Relaxed structures: TaVAl

One point defect at a time was put into TaVAl: Ta-on-V antisite; V-on-Ta antisite. The perfect cell has 36 atoms. Its lattice was held, and the atoms relaxed.

TaVAl (Imma), relaxed in PBEsol:
{"group": "Imma", "cell": {"a": 4.911, "b": 5.078, "c": 7.277}, "sites": [["Al", "4a", 0, 0, 0], ["Ta", "4e", 0, 0.25, 0.6265], ["V", "4c", 0.25, 0.25, 0.25]]}

A neutral Ta-on-V antisite in TaVAl (Imma), 36-atom cell, relaxed in r2SCAN:
{"group": "C2/m", "cell": {"a": 8.84, "b": 15.231, "c": 8.84, "beta": 111.56}, "sites": [["Al", "4e", 0.25, 0.25, 0], ["Al", "4f", 0.25, 0.25, 0.5], ["Al", "8j", 0.2413, 0.4163, 0.9988], ["Al", "8j", 0.2493, 0.0834, 0.4993], ["Ta", "2a", 0, 0, 0], ["Ta", "4i", 0.0647, 0, 0.6854], ["Ta", "4i", 0.0648, 0.5, 0.1886], ["Ta", "8j", 0.0621, 0.3327, 0.6864], ["Ta", "8j", 0.0635, 0.1678, 0.187], ["V", "2d", 0, 0.5, 0.5], ["V", "4g", 0, 0.3305, 0], ["V", "4h", 0, 0.1666, 0.5], ["V", "4i", 0.2393, 0.5, 0.7462], ["V", "8j", 0.2497, 0.333, 0.2506]]}

A neutral Ta-on-V antisite in TaVAl (Imma), 36-atom cell, relaxed in PBEsol:
{"group": "C2/m", "cell": {"a": 8.779, "b": 15.234, "c": 8.779, "beta": 111.97}, "sites": [["Al", "4e", 0.25, 0.25, 0], ["Al", "4f", 0.25, 0.25, 0.5], ["Al", "8j", 0.241, 0.4162, 0.9986], ["Al", "8j", 0.249, 0.0834, 0.4993], ["Ta", "2a", 0, 0, 0], ["Ta", "4i", 0.0648, 0, 0.6857], ["Ta", "4i", 0.0653, 0.5, 0.1884], ["Ta", "8j", 0.062, 0.3326, 0.6863], ["Ta", "8j", 0.0634, 0.1677, 0.1867], ["V", "2d", 0, 0.5, 0.5], ["V", "4g", 0, 0.3303, 0], ["V", "4h", 0, 0.1668, 0.5], ["V", "4i", 0.2374, 0.5, 0.7452], ["V", "8j", 0.2497, 0.3331, 0.2506]]}

A neutral V-on-Ta antisite in TaVAl (Imma), 36-atom cell, relaxed in r2SCAN:
36
Lattice="-4.9712 0 7.3097 -4.9712 0 -7.3097 2.4856 -7.6155 3.6548" pbc="T T T"
Ta -4.972 -1.268 -2.731
V -3.721 -3.81 -1.826
Ta -2.466 -6.346 -0.934
Ta -7.457 -1.261 -0.92
Ta -2.486 -1.27 -0.922
Al 0.001 -7.612 0.004
Al -4.972 -5.079 -0.006
Al 0.001 -5.081 0.004
Al -4.974 -2.538 -0.001
Ta -7.455 -3.809 0.924
Ta -2.486 -3.809 0.924
V -6.201 -6.346 1.834
V -3.74 -6.346 1.832
V -1.253 -6.346 1.827
V -8.686 -1.259 1.821
V -6.226 -1.26 1.821
V -3.738 -1.268 1.829
V -1.235 -1.267 1.828
Ta -4.971 -3.816 2.735
Ta -0.001 -3.807 2.733
Al -7.442 -7.611 3.658
Al -2.501 -7.612 3.658
Al -7.442 -5.081 3.658
Al -2.501 -5.081 3.658
Al -7.454 -2.54 3.654
Al -2.488 -2.539 3.653
V -4.972 -6.346 4.601
Ta 0.001 -6.346 4.573
Ta -4.97 -1.268 4.579
V -6.201 -3.818 5.476
V -3.741 -3.817 5.476
V -1.252 -3.809 5.484
Ta -2.506 -6.346 6.375
Al -0.001 -7.614 7.303
Al -4.969 -2.537 7.309
V -3.719 -6.346 9.138

A neutral V-on-Ta antisite in TaVAl (Imma), 36-atom cell, relaxed in PBEsol:
36
Lattice="-4.9106 0 7.2768 -4.9106 0 -7.2768 2.4553 -7.6171 3.6384" pbc="T T T"
Ta -4.911 -1.268 -2.717
V -3.674 -3.81 -1.818
Ta -2.437 -6.348 -0.932
Ta -7.366 -1.262 -0.918
Ta -2.456 -1.269 -0.919
Al 0 -7.612 0.003
Al -4.911 -5.08 -0.008
Al 0 -5.083 0.003
Al -4.913 -2.538 -0.002
Ta -7.365 -3.811 0.921
Ta -2.456 -3.81 0.922
V -6.125 -6.348 1.825
V -3.695 -6.348 1.823
V -1.239 -6.348 1.819
V -8.578 -1.259 1.812
V -6.152 -1.259 1.812
V -3.694 -1.268 1.821
V -1.218 -1.268 1.821
Ta -4.91 -3.816 2.721
Ta 0 -3.809 2.72
Al -7.348 -7.611 3.644
Al -2.474 -7.612 3.643
Al -7.348 -5.084 3.644
Al -2.474 -5.084 3.643
Al -7.363 -2.541 3.638
Al -2.458 -2.54 3.636
V -4.912 -6.348 4.58
Ta 0.001 -6.348 4.553
Ta -4.91 -1.267 4.56
V -6.123 -3.819 5.451
V -3.697 -3.819 5.451
V -1.239 -3.81 5.459
Ta -2.473 -6.348 6.346
Al 0 -7.615 7.269
Al -4.908 -2.537 7.277
V -3.673 -6.348 9.097
